Relaxed structures: Mg15Mn

In Mg15Mn, one Mg atom in 30 (site 2 of 5) was replaced by Zn, Cd or Au. All runs used one cell of 32 atoms, in which the atoms and the lattice relaxed.

Mg15Mn (P-6m2), spin-polarized, relaxed in r2SCAN:
{"group": "P-6m2", "cell": {"a": 6.34, "c": 10.116}, "sites": [["Mg", "1a", 0, 0, 0], ["Mg", "2i", "2/3", "1/3", 0.2488], ["Mg", "3j", 0.0014, 0.5007, 0], ["Mg", "3k", 0.5004, 0.0008, 0.5], ["Mg", "6n", 0.1641, 0.3282, 0.2552], ["Mn", "1b", 0, 0, 0.5]]}

Mg15Mn (P-6m2), spin-polarized, relaxed in HSE06:
{"group": "P-6m2", "cell": {"a": 6.393, "c": 10.157}, "sites": [["Mg", "1a", 0, 0, 0], ["Mg", "2h", "1/3", "2/3", 0.2493], ["Mg", "3j", 0.5006, 0.0012, 0], ["Mg", "3k", 0.0004, 0.5002, 0.5], ["Mg", "6n", 0.3297, 0.1648, 0.2536], ["Mn", "1b", 0, 0, 0.5]]}

Zn substituting for Mg (site 2 of 5) in Mg15Mn (P-6m2), 1 in 30, spin-polarized, relaxed in r2SCAN:
{"group": "P3m1", "cell": {"a": 6.309, "c": 20.105}, "sites": [["Mg", "1a", 0, 0, 0.4989], ["Mg", "1a", 0, 0, 0.9999], ["Mg", "1b", "1/3", "2/3", 0.3733], ["Mg", "1b", "1/3", "2/3", 0.6245], ["Mg", "1b", "1/3", "2/3", 0.878], ["Mg", "3d", 0.0011, 0.5006, 0.751], ["Mg", "3d", 0.0029, 0.5015, 0.0045], ["Mg", "3d", 0.0052, 0.5026, 0.2459], ["Mg", "3d", 0.3242, 0.1621, 0.1274], ["Mg", "3d", 0.3283, 0.1641, 0.6277], ["Mg", "3d", 0.3293, 0.1647, 0.3702], ["Mg", "3d", 0.3296, 0.1648, 0.8744], ["Mg", "3d", 0.5005, 0.001, 0.499], ["Mn", "1a", 0, 0, 0.2495], ["Mn", "1a", 0, 0, 0.7511], ["Zn", "1b", "1/3", "2/3", 0.1243]]}

Zn substituting for Mg (site 2 of 5) in Mg15Mn (P-6m2), 1 in 30, spin-polarized, relaxed in PBEsol:
{"group": "P3m1", "cell": {"a": 6.277, "c": 19.977}, "sites": [["Mg", "1a", 0, 0, 0], ["Mg", "1a", 0, 0, 0.4988], ["Mg", "1b", "1/3", "2/3", 0.3738], ["Mg", "1b", "1/3", "2/3", 0.6238], ["Mg", "1b", "1/3", "2/3", 0.8789], ["Mg", "3d", 0.0019, 0.501, 0.0049], ["Mg", "3d", 0.0019, 0.501, 0.7511], ["Mg", "3d", 0.0059, 0.503, 0.2458], ["Mg", "3d", 0.322, 0.161, 0.1287], ["Mg", "3d", 0.3261, 0.1631, 0.629], ["Mg", "3d", 0.3269, 0.1634, 0.3686], ["Mg", "3d", 0.3275, 0.1637, 0.8732], ["Mg", "3d", 0.5011, 0.0022, 0.4988], ["Mn", "1a", 0, 0, 0.2493], ["Mn", "1a", 0, 0, 0.7512], ["Zn", "1b", "1/3", "2/3", 0.124]]}

Zn substituting for Mg (site 2 of 5) in Mg15Mn (P-6m2), 1 in 30, spin-polarized, relaxed in HSE06:
{"group": "P3m1", "cell": {"a": 6.364, "c": 20.213}, "sites": [["Mg", "1a", 0, 0, 0], ["Mg", "1a", 0, 0, 0.4991], ["Mg", "1b", "1/3", "2/3", 0.3733], ["Mg", "1b", "1/3", "2/3", 0.6247], ["Mg", "1b", "1/3", "2/3", 0.8776], ["Mg", "3d", 0.0009, 0.5004, 0.7509], ["Mg", "3d", 0.0027, 0.5013, 0.004], ["Mg", "3d", 0.0043, 0.5021, 0.2462], ["Mg", "3d", 0.3259, 0.1629, 0.1266], ["Mg", "3d", 0.3296, 0.1648, 0.6269], ["Mg", "3d", 0.3308, 0.1654, 0.3713], ["Mg", "3d", 0.3311, 0.1655, 0.875], ["Mg", "3d", 0.5003, 0.0007, 0.4992], ["Mn", "1a", 0, 0, 0.2496], ["Mn", "1a", 0, 0, 0.751], ["Zn", "1b", "1/3", "2/3", 0.1245]]}

Cd substituting for Mg (site 2 of 5) in Mg15Mn (P-6m2), 1 in 30, spin-polarized, relaxed in r2SCAN:
{"group": "P3m1", "cell": {"a": 6.328, "c": 20.18}, "sites": [["Cd", "1b", "1/3", "2/3", 0.1243], ["Mg", "1a", 0, 0, 0.4996], ["Mg", "1a", 0, 0, 0.9993], ["Mg", "1b", "1/3", "2/3", 0.3746], ["Mg", "1b", "1/3", "2/3", 0.6245], ["Mg", "1b", "1/3", "2/3", 0.8766], ["Mg", "3d", 0.0011, 0.5005, 0.7504], ["Mg", "3d", 0.0016, 0.5008, 0.2484], ["Mg", "3d", 0.3255, 0.1627, 0.1275], ["Mg", "3d", 0.3281, 0.1641, 0.6277], ["Mg", "3d", 0.3287, 0.1644, 0.3717], ["Mg", "3d", 0.3289, 0.1644, 0.8731], ["Mg", "3d", 0.5004, 0.0008, 0.0016], ["Mg", "3d", 0.5005, 0.001, 0.4997], ["Mn", "1a", 0, 0, 0.2503], ["Mn", "1a", 0, 0, 0.7505]]}

Cd substituting for Mg (site 2 of 5) in Mg15Mn (P-6m2), 1 in 30, spin-polarized, relaxed in PBEsol:
{"group": "P3m1", "cell": {"a": 6.295, "c": 20.049}, "sites": [["Cd", "1b", "1/3", "2/3", 0.1238], ["Mg", "1a", 0, 0, 0.4995], ["Mg", "1a", 0, 0, 0.9994], ["Mg", "1b", "1/3", "2/3", 0.375], ["Mg", "1b", "1/3", "2/3", 0.6239], ["Mg", "1b", "1/3", "2/3", 0.8774], ["Mg", "3d", 0.002, 0.501, 0.7505], ["Mg", "3d", 0.0025, 0.5013, 0.2482], ["Mg", "3d", 0.3231, 0.1615, 0.1288], ["Mg", "3d", 0.326, 0.163, 0.629], ["Mg", "3d", 0.3263, 0.1632, 0.3701], ["Mg", "3d", 0.3267, 0.1633, 0.872], ["Mg", "3d", 0.5009, 0.0017, 0.002], ["Mg", "3d", 0.5011, 0.0022, 0.4996], ["Mn", "1a", 0, 0, 0.2501], ["Mn", "1a", 0, 0, 0.7506]]}

Cd substituting for Mg (site 2 of 5) in Mg15Mn (P-6m2), 1 in 30, spin-polarized, relaxed in HSE06:
{"group": "P3m1", "cell": {"a": 6.382, "c": 20.277}, "sites": [["Cd", "1b", "1/3", "2/3", 0.1245], ["Mg", "1a", 0, 0, 0.4997], ["Mg", "1a", 0, 0, 0.9994], ["Mg", "1b", "1/3", "2/3", 0.3744], ["Mg", "1b", "1/3", "2/3", 0.6247], ["Mg", "1b", "1/3", "2/3", 0.8763], ["Mg", "3d", 0.0008, 0.5004, 0.2486], ["Mg", "3d", 0.0009, 0.5004, 0.7503], ["Mg", "3d", 0.3268, 0.1634, 0.1267], ["Mg", "3d", 0.3295, 0.1648, 0.6269], ["Mg", "3d", 0.3302, 0.1651, 0.3726], ["Mg", "3d", 0.3303, 0.1652, 0.8738], ["Mg", "3d", 0.5003, 0.0007, 0.4998], ["Mg", "3d", 0.5004, 0.0009, 0.0014], ["Mn", "1a", 0, 0, 0.2503], ["Mn", "1a", 0, 0, 0.7504]]}

Au substituting for Mg (site 2 of 5) in Mg15Mn (P-6m2), 1 in 30, spin-polarized, relaxed in r2SCAN:
{"group": "P3m1", "cell": {"a": 6.292, "c": 20.069}, "sites": [["Au", "1b", "1/3", "2/3", 0.124], ["Mg", "1a", 0, 0, 0.4983], ["Mg", "1a", 0, 0, 0.9989], ["Mg", "1b", "1/3", "2/3", 0.3729], ["Mg", "1b", "1/3", "2/3", 0.6243], ["Mg", "1b", "1/3", "2/3", 0.8791], ["Mg", "3d", 0.0009, 0.5004, 0.7515], ["Mg", "3d", 0.0051, 0.5025, 0.0065], ["Mg", "3d", 0.0074, 0.5037, 0.2441], ["Mg", "3d", 0.3223, 0.1612, 0.1274], ["Mg", "3d", 0.3283, 0.1641, 0.6277], ["Mg", "3d", 0.3298, 0.1649, 0.3693], ["Mg", "3d", 0.3302, 0.1651, 0.8752], ["Mg", "3d", 0.5005, 0.001, 0.4987], ["Mn", "1a", 0, 0, 0.25], ["Mn", "1a", 0, 0, 0.7517]]}

Au substituting for Mg (site 2 of 5) in Mg15Mn (P-6m2), 1 in 30, spin-polarized, relaxed in PBEsol:
{"group": "P3m1", "cell": {"a": 6.261, "c": 19.941}, "sites": [["Au", "1b", "1/3", "2/3", 0.1243], ["Mg", "1a", 0, 0, 0.4982], ["Mg", "1a", 0, 0, 0.9989], ["Mg", "1b", "1/3", "2/3", 0.3733], ["Mg", "1b", "1/3", "2/3", 0.6238], ["Mg", "1b", "1/3", "2/3", 0.8798], ["Mg", "3d", 0.0017, 0.5008, 0.7515], ["Mg", "3d", 0.004, 0.502, 0.0068], ["Mg", "3d", 0.008, 0.504, 0.2441], ["Mg", "3d", 0.3198, 0.1599, 0.1286], ["Mg", "3d", 0.3262, 0.1631, 0.629], ["Mg", "3d", 0.3273, 0.1637, 0.3677], ["Mg", "3d", 0.3282, 0.1641, 0.874], ["Mg", "3d", 0.5011, 0.0022, 0.4985], ["Mn", "1a", 0, 0, 0.2495], ["Mn", "1a", 0, 0, 0.7515]]}

Au substituting for Mg (site 2 of 5) in Mg15Mn (P-6m2), 1 in 30, spin-polarized, relaxed in HSE06:
{"group": "P3m1", "cell": {"a": 6.347, "c": 20.15}, "sites": [["Au", "1b", "1/3", "2/3", 0.1242], ["Mg", "1a", 0, 0, 0.4982], ["Mg", "1a", 0, 0, 0.9992], ["Mg", "1b", "1/3", "2/3", 0.3724], ["Mg", "1b", "1/3", "2/3", 0.6246], ["Mg", "1b", "1/3", "2/3", 0.8789], ["Mg", "3d", 0.0007, 0.5003, 0.7515], ["Mg", "3d", 0.0055, 0.5028, 0.0065], ["Mg", "3d", 0.0069, 0.5035, 0.244], ["Mg", "3d", 0.323, 0.1615, 0.1267], ["Mg", "3d", 0.3296, 0.1648, 0.6269], ["Mg", "3d", 0.3315, 0.1658, 0.3699], ["Mg", "3d", 0.3318, 0.1659, 0.8761], ["Mg", "3d", 0.5003, 0.0007, 0.4986], ["Mn", "1a", 0, 0, 0.2499], ["Mn", "1a", 0, 0, 0.7518]]}
